AgLi2CuS2 (P-6m2)

This crystal was derived from KLi2CuS2 (P-6m2; itself made from LiCuS by substitution) by replacing K by Na, then replacing Na by Ag.

How was it computed?
Structure relaxed by PBEsol in the program VASP. Also run on that structure: r2SCAN (GPAW). Relaxed separately: the machine-learned potential SevenNet-0 and PBE (GPAW).

Computing times, on virtual CPUs of a shared server
Method | k-points | One run
PBEsol (VASP) | 11×11×7 | not given
PBE (GPAW) | 11×11×7 | 78 s on 2 CPUs
r2SCAN (GPAW) | 11×11×7 | 3.1 min on 2 CPUs
SevenNet-0 | n/a | under 1 s on 1 CPU
One run is the wall time to compute the 6-atom cell from scratch, at fixed geometry with those k-points, plus any analysis of its bands, orbitals and charges, which differs between methods.

A machine-learned potential finds that this structure, once disturbed, distorts and gains at least 88 meV per atom. The formation energy's elemental references include the S8 molecule.

Where are the atoms?
The crystal is hexagonal (P-6m2). Its primitive cell in extended XYZ format, in Å:
6
Lattice="4.0572 0 0 -2.0286 3.5136 0 0 0 6.572" pbc="T T T"
Li 0 0 1.62
Li 0 0 4.952
S 2.029 1.171 0
S 0 2.342 3.286
Ag 2.029 1.171 3.286
Cu 0 2.342 0

What does the calculation predict?
Band gap (eV): PBEsol gives 0.21, r2SCAN gives 0.64, PBE gives 0.12
Formation energy (eV/atom): PBEsol gives −0.601, SevenNet-0 gives −0.564, PBE gives −0.576
Volume per atom (Å³): PBEsol gives 15.61, SevenNet-0 gives 17.04, PBE gives 16.66

The PBEsol gap is so narrow that the bands may be crossed or inverted.

What is known of its stability?
At 0 K, SevenNet-0 finds it unstable against strain.